Relaxed structures: HfPt4S4Se6

Sheets with different numbers of (001) layers were taken from layered HfPt4S4Se6, stacked as in the bulk. Indices refer to the conventional cell of the ordered crystal (Cm). Each sheet stands free in vacuum, and its atoms and in-plane lattice relaxed.

A sheet of HfPt4S4Se6 (Cm), 1 layer, relaxed in r2SCAN+D3(BJ):
15
Lattice="3.6402 0 0 -1.82 15.4116 0 0 0 16.3269" pbc="T T F"
Se 0 14.34 6.502
Se 0 2.245 6.863
Se 1.82 11.308 6.907
S 0 8.198 7.09
S 1.82 5.171 7.226
Pt 0 12.399 8.211
Hf 1.82 15.274 8.179
Pt 1.82 9.223 8.292
Pt 1.82 3.101 8.37
Pt 0 6.191 8.409
S 1.82 7.225 9.594
Se 0 10.327 9.592
S 1.82 13.22 9.604
Se 1.82 0.975 9.765
Se 0 4.096 9.768

A sheet of HfPt4S4Se6 (Cm), 1 layer, relaxed in rVV10:
15
Lattice="3.7027 0 0 -1.8512 15.6773 0 0 0 16.3269" pbc="T T F"
Se 0 14.594 6.441
Se 0 2.256 6.855
Se 1.851 11.517 6.881
S 0 8.349 7.072
S 1.851 5.263 7.214
Pt 0 12.634 8.211
Hf 1.851 15.488 8.163
Pt 1.851 9.391 8.295
Pt 1.851 3.151 8.377
Pt 0 6.303 8.415
S 1.851 7.359 9.619
Se 0 10.518 9.625
S 1.851 13.458 9.643
Se 1.851 0.968 9.755
Se 0 4.171 9.806

A sheet of HfPt4S4Se6 (Cm), 2 layers, relaxed in r2SCAN+D3(BJ):
30
Lattice="3.6454 0 0 -1.8226 15.4424 0 0 0 21.9898" pbc="T T F"
Se 0 14.348 6.401
Se 0 2.285 6.88
Se 1.823 11.305 6.879
S 0 8.232 7.133
S 1.823 5.213 7.278
Hf 1.823 15.281 8.071
Pt 0 12.431 8.153
Pt 1.823 9.257 8.327
Pt 1.823 3.131 8.399
Pt 0 6.227 8.46
S 1.823 13.261 9.526
S 1.823 7.263 9.644
Se 0 10.392 9.589
Se 1.823 0.94 9.673
Se 0 4.123 9.797
Se 0 14.253 12.284
Se 0 2.027 12.596
Se 1.823 11.237 12.613
S 0 8.095 12.669
S 1.823 5.009 12.817
Pt 1.823 9.096 13.897
Pt 0 12.282 13.947
Pt 1.823 2.967 14.032
Pt 0 6.058 13.97
Hf 1.823 15.108 13.984
S 1.823 7.081 15.155
Se 0 10.147 15.243
Se 0 4.012 15.392
S 1.823 13.058 15.385
Se 1.823 0.883 15.494

A sheet of HfPt4S4Se6 (Cm), 2 layers, relaxed in rVV10:
30
Lattice="3.7134 0 0 -1.8566 15.7532 0 0 0 21.9898" pbc="T T F"
Se 0 14.589 6.36
Se 0 2.285 6.92
Se 1.857 11.481 6.915
S 0 8.373 7.215
S 1.857 5.297 7.356
Hf 1.857 15.513 8.054
Pt 0 12.66 8.193
Pt 1.857 9.412 8.428
Pt 1.857 3.156 8.469
Pt 0 6.323 8.565
S 1.857 13.525 9.579
Se 1.857 0.89 9.683
Se 0 10.593 9.701
S 1.857 7.381 9.769
Se 0 4.16 9.907
Se 0 14.593 12.23
Se 0 2.042 12.527
S 0 8.323 12.552
Se 1.857 11.531 12.56
S 1.857 5.143 12.688
Pt 1.857 9.323 13.821
Pt 1.857 3.061 13.946
Pt 0 6.222 13.854
Pt 0 12.585 13.936
Hf 1.857 15.386 13.978
S 1.857 7.256 15.067
Se 0 10.371 15.224
Se 0 4.15 15.32
Se 1.857 0.948 15.444
S 1.857 13.359 15.424
